Relaxed structures: CoGaGe

The outermost plane of Co on both faces of a (110) film of CoGaGe was replaced by Mn, Fe or Ni. The film has 15 atoms in its cell. They relaxed, at the in-plane lattice that an earlier step gave it.

A (110) film of CoGaGe, about 10 Å thick (on the ordered crystal's own axes), relaxed in PBEsol:
15
Lattice="5.5716 0 0 0 3.9397 0 0 0 20.8794" pbc="T T F"
Ga 4.192 0 6.484
Co 2.756 1.97 6.523
Ge 1.438 0 6.569
Ge 4.162 1.97 8.43
Co 5.566 0 8.499
Ga 1.396 1.97 8.463
Ge 1.397 0 10.44
Ga 4.156 0 10.44
Co 2.787 1.97 10.44
Co 5.566 0 12.38
Ga 1.396 1.97 12.416
Ge 4.162 1.97 12.449
Ge 1.438 0 14.311
Ga 4.192 0 14.395
Co 2.756 1.97 14.357

A (110) film of CoGaGe, about 10 Å thick (on the ordered crystal's own axes), relaxed in r2SCAN:
15
Lattice="5.5716 0 0 0 3.9397 0 0 0 20.8794" pbc="T T F"
Ga 4.196 0 6.475
Co 2.753 1.97 6.495
Ge 1.432 0 6.555
Ga 1.406 1.97 8.447
Ge 4.158 1.97 8.413
Co 5.567 0 8.494
Ge 1.395 0 10.44
Ga 4.157 0 10.44
Co 2.786 1.97 10.44
Co 5.567 0 12.386
Ga 1.406 1.97 12.432
Ge 4.158 1.97 12.467
Ge 1.432 0 14.325
Ga 4.196 0 14.405
Co 2.753 1.97 14.385

A (110) film of CoGaGe, about 10 Å thick (on the ordered crystal's own axes), with Mn for the outermost Co, spin-polarized, relaxed in PBEsol:
15
Lattice="5.5716 0 0 0 3.9397 0 0 0 20.9102" pbc="T T F"
Mn 2.771 1.97 6.255
Ga 4.317 0 6.463
Ge 1.317 0 6.561
Ga 1.409 1.97 8.435
Ge 4.157 1.97 8.43
Co 5.564 0 8.584
Ge 1.421 0 10.455
Ga 4.112 0 10.455
Co 2.756 1.97 10.455
Co 5.564 0 12.327
Ga 1.409 1.97 12.475
Ge 4.157 1.97 12.48
Ge 1.317 0 14.349
Ga 4.317 0 14.447
Mn 2.771 1.97 14.655

A (110) film of CoGaGe, about 10 Å thick (on the ordered crystal's own axes), with Mn for the outermost Co, spin-polarized, relaxed in r2SCAN:
15
Lattice="5.5716 0 0 0 3.9397 0 0 0 20.9102" pbc="T T F"
Mn 2.76 1.97 6.086
Ge 1.256 0 6.519
Ga 4.344 0 6.467
Ga 1.423 1.97 8.412
Ge 4.169 1.97 8.44
Co 0.002 0 8.595
Ge 1.44 0 10.455
Ga 4.112 0 10.455
Co 2.756 1.97 10.455
Co 0.002 0 12.315
Ga 1.423 1.97 12.498
Ge 4.169 1.97 12.471
Ge 1.256 0 14.392
Ga 4.344 0 14.443
Mn 2.76 1.97 14.824

A (110) film of CoGaGe, about 10 Å thick (on the ordered crystal's own axes), with Fe for the outermost Co, spin-polarized, relaxed in PBEsol:
15
Lattice="5.5716 0 0 0 3.9397 0 0 0 20.9102" pbc="T T F"
Ga 4.248 0 6.462
Fe 2.762 1.97 6.471
Ge 1.408 0 6.571
Ge 4.154 1.97 8.437
Co 5.561 0 8.544
Ga 1.395 1.97 8.461
Ge 1.397 0 10.455
Ga 4.137 0 10.455
Co 2.767 1.97 10.455
Co 5.561 0 12.366
Ga 1.395 1.97 12.449
Ge 4.154 1.97 12.473
Ge 1.408 0 14.339
Ga 4.248 0 14.448
Fe 2.762 1.97 14.439

A (110) film of CoGaGe, about 10 Å thick (on the ordered crystal's own axes), with Fe for the outermost Co, spin-polarized, relaxed in r2SCAN (doubtful):
15
Lattice="5.5716 0 0 0 3.9397 0 0 0 20.9102" pbc="T T F"
Fe 2.731 1.97 6.335
Ge 1.257 0 6.467
Ga 4.291 0 6.474
Ga 1.426 1.97 8.427
Ge 4.192 1.97 8.444
Co 0.026 0 8.593
Ge 1.462 0 10.455
Ga 4.132 0 10.455
Co 2.776 1.97 10.455
Co 0.026 0 12.317
Ga 1.426 1.97 12.483
Ge 4.192 1.97 12.466
Ge 1.257 0 14.443
Ga 4.291 0 14.436
Fe 2.731 1.97 14.576

A (110) film of CoGaGe, about 10 Å thick (on the ordered crystal's own axes), with Ni for the outermost Co, relaxed in PBEsol:
15
Lattice="5.5716 0 0 0 3.9397 0 0 0 20.9102" pbc="T T F"
Ge 1.385 0 6.547
Ga 4.206 0 6.492
Ni 2.768 1.97 6.515
Co 0.007 0 8.532
Ga 1.393 1.97 8.463
Ge 4.186 1.97 8.474
Ge 1.414 0 10.455
Ga 4.145 0 10.455
Co 2.767 1.97 10.455
Co 0.007 0 12.378
Ga 1.393 1.97 12.447
Ge 4.186 1.97 12.437
Ge 1.385 0 14.363
Ga 4.206 0 14.419
Ni 2.768 1.97 14.395

A (110) film of CoGaGe, about 10 Å thick (on the ordered crystal's own axes), with Ni for the outermost Co, relaxed in r2SCAN:
15
Lattice="5.5716 0 0 0 3.9397 0 0 0 20.9102" pbc="T T F"
Ge 1.368 0 6.524
Ga 4.221 0 6.474
Ni 2.771 1.97 6.493
Ga 1.399 1.97 8.441
Co 0.009 0 8.538
Ge 4.183 1.97 8.459
Ge 1.414 0 10.455
Ga 4.138 0 10.455
Co 2.759 1.97 10.455
Co 0.009 0 12.372
Ga 1.399 1.97 12.469
Ge 4.183 1.97 12.451
Ge 1.368 0 14.386
Ga 4.221 0 14.436
Ni 2.771 1.97 14.417
